Relaxed structures: BaO

In BaO, one Ba atom in 27 was replaced by Rb or Cs. All runs used one cell of 54 atoms, in which the atoms and the lattice relaxed.

BaO (Fm-3m), relaxed in vdW-DF3-opt1 (Quantum ESPRESSO):
{"group": "Fm-3m", "cell": {"a": 5.498}, "sites": [["Ba", "4a", 0, 0, 0], ["O", "4b", 0, 0, 0.5]]}

BaO (Fm-3m), relaxed in r2SCAN+D3(BJ)-ATM (our DFT code):
{"group": "Fm-3m", "cell": {"a": 5.528}, "sites": [["Ba", "4a", 0, 0, 0], ["O", "4b", 0, 0, 0.5]]}

BaO (Fm-3m), relaxed in B1WC (VASP):
{"group": "Fm-3m", "cell": {"a": 5.476}, "sites": [["Ba", "4a", 0, 0, 0], ["O", "4b", 0, 0, 0.5]]}

Rb substituting for Ba in BaO (Fm-3m), 1 in 27, relaxed in r2SCAN (our DFT code):
{"group": "Fm-3m", "cell": {"a": 16.624}, "sites": [["Ba", "24e", 0, 0, 0.3337], ["Ba", "32f", 0.1665, 0.1665, 0.3335], ["Ba", "48h", 0, 0.1655, 0.1655], ["O", "4b", 0, 0, 0.5], ["O", "24e", 0, 0, 0.1772], ["O", "32f", 0.1668, 0.1668, 0.1668], ["O", "48i", 0, 0.1676, 0.3324], ["Rb", "4a", 0, 0, 0]]}

Rb substituting for Ba in BaO (Fm-3m), 1 in 27, relaxed in PBEsol (our DFT code):
{"group": "Fm-3m", "cell": {"a": 16.457}, "sites": [["Ba", "24e", 0, 0, 0.3338], ["Ba", "32f", 0.1665, 0.1665, 0.3335], ["Ba", "48h", 0, 0.1655, 0.1655], ["O", "4b", 0, 0, 0.5], ["O", "24e", 0, 0, 0.1776], ["O", "32f", 0.1668, 0.1668, 0.1668], ["O", "48i", 0, 0.1677, 0.3323], ["Rb", "4a", 0, 0, 0]]}

Rb substituting for Ba in BaO (Fm-3m), 1 in 27, relaxed in vdW-DF3-opt1 (Quantum ESPRESSO):
{"group": "Fm-3m", "cell": {"a": 16.48}, "sites": [["Ba", "24e", 0, 0, 0.3339], ["Ba", "32f", 0.1665, 0.1665, 0.3335], ["Ba", "48h", 0, 0.1655, 0.1655], ["O", "4b", 0, 0, 0.5], ["O", "24e", 0, 0, 0.1771], ["O", "32f", 0.1668, 0.1668, 0.1668], ["O", "48i", 0, 0.1676, 0.3324], ["Rb", "4a", 0, 0, 0]]}

Rb substituting for Ba in BaO (Fm-3m), 1 in 27, relaxed in r2SCAN+D3(BJ)-ATM (our DFT code):
{"group": "Fm-3m", "cell": {"a": 16.573}, "sites": [["Ba", "24e", 0, 0, 0.3338], ["Ba", "32f", 0.1665, 0.1665, 0.3335], ["Ba", "48h", 0, 0.1655, 0.1655], ["O", "4b", 0, 0, 0.5], ["O", "24e", 0, 0, 0.177], ["O", "32f", 0.1668, 0.1668, 0.1668], ["O", "48i", 0, 0.1676, 0.3324], ["Rb", "4a", 0, 0, 0]]}

Cs substituting for Ba in BaO (Fm-3m), 1 in 27, spin-polarized, relaxed in r2SCAN (our DFT code):
{"group": "Fm-3m", "cell": {"a": 16.658}, "sites": [["Ba", "24e", 0, 0, 0.3339], ["Ba", "32f", 0.1666, 0.1666, 0.3334], ["Ba", "48h", 0, 0.1665, 0.1665], ["Cs", "4a", 0, 0, 0], ["O", "4b", 0, 0, 0.5], ["O", "24e", 0, 0, 0.1803], ["O", "32f", 0.1667, 0.1667, 0.1667], ["O", "48i", 0, 0.1679, 0.3321]]}

Cs substituting for Ba in BaO (Fm-3m), 1 in 27, spin-polarized, relaxed in PBEsol (our DFT code) (doubtful):
{"group": "Fm-3m", "cell": {"a": 16.486}, "sites": [["Ba", "24e", 0, 0, 0.334], ["Ba", "32f", 0.1665, 0.1665, 0.3335], ["Ba", "48h", 0, 0.1663, 0.1663], ["Cs", "4a", 0, 0, 0], ["O", "4b", 0, 0, 0.5], ["O", "24e", 0, 0, 0.1804], ["O", "32f", 0.1668, 0.1668, 0.1668], ["O", "48i", 0, 0.1681, 0.3319]]}

Cs substituting for Ba in BaO (Fm-3m), 1 in 27, spin-polarized, relaxed in r2SCAN+D3(BJ)-ATM (our DFT code):
{"group": "Fm-3m", "cell": {"a": 16.607}, "sites": [["Ba", "24e", 0, 0, 0.334], ["Ba", "32f", 0.1666, 0.1666, 0.3334], ["Ba", "48h", 0, 0.1664, 0.1664], ["Cs", "4a", 0, 0, 0], ["O", "4b", 0, 0, 0.5], ["O", "24e", 0, 0, 0.1802], ["O", "32f", 0.1667, 0.1667, 0.1667], ["O", "48i", 0, 0.1679, 0.3321]]}

Cs substituting for Ba in BaO (Fm-3m), 1 in 27, spin-polarized, relaxed in HSE06 (VASP):
{"group": "Fm-3m", "cell": {"a": 16.613}, "sites": [["Ba", "24e", 0, 0, 0.3324], ["Ba", "32f", 0.1666, 0.1666, 0.3334], ["Ba", "48h", 0, 0.1667, 0.1667], ["Cs", "4a", 0, 0, 0], ["O", "4b", 0, 0, 0.5], ["O", "24e", 0, 0, 0.1807], ["O", "32f", 0.1666, 0.1666, 0.1666], ["O", "48i", 0, 0.1677, 0.3323]]}
